Relaxed structures: NaTaO3

Shear strain was applied to NaTaO3 between [110] and [001]. The strain is the decrease of the right angle between them, in hundredths of a radian. Only the atoms relaxed in the strained cells.

NaTaO3 (Pm-3m), +1.5% shear strain between [110] and [001], relaxed in LDA (VASP):
{"group": "C2/m", "cell": {"a": 5.551, "b": 5.55, "c": 3.925, "beta": 90.86}, "sites": [["Na", "2a", 0, 0, 0], ["O", "2b", 0, 0.5, 0], ["O", "4f", 0.25, 0.25, 0.5], ["Ta", "2d", 0, 0.5, 0.5]]}

NaTaO3 (Pm-3m), +3% shear strain between [110] and [001], relaxed in LDA (VASP):
{"group": "C2/m", "cell": {"a": 5.551, "b": 5.55, "c": 3.925, "beta": 91.72}, "sites": [["Na", "2a", 0, 0, 0], ["O", "2b", 0, 0.5, 0], ["O", "4f", 0.25, 0.25, 0.5], ["Ta", "2d", 0, 0.5, 0.5]]}

NaTaO3 (Pm-3m), +4.5% shear strain between [110] and [001], relaxed in LDA (VASP):
{"group": "C2/m", "cell": {"a": 5.552, "b": 5.55, "c": 3.926, "beta": 92.58}, "sites": [["Na", "2a", 0, 0, 0], ["O", "2b", 0, 0.5, 0], ["O", "4f", 0.25, 0.25, 0.5], ["Ta", "2d", 0, 0.5, 0.5]]}
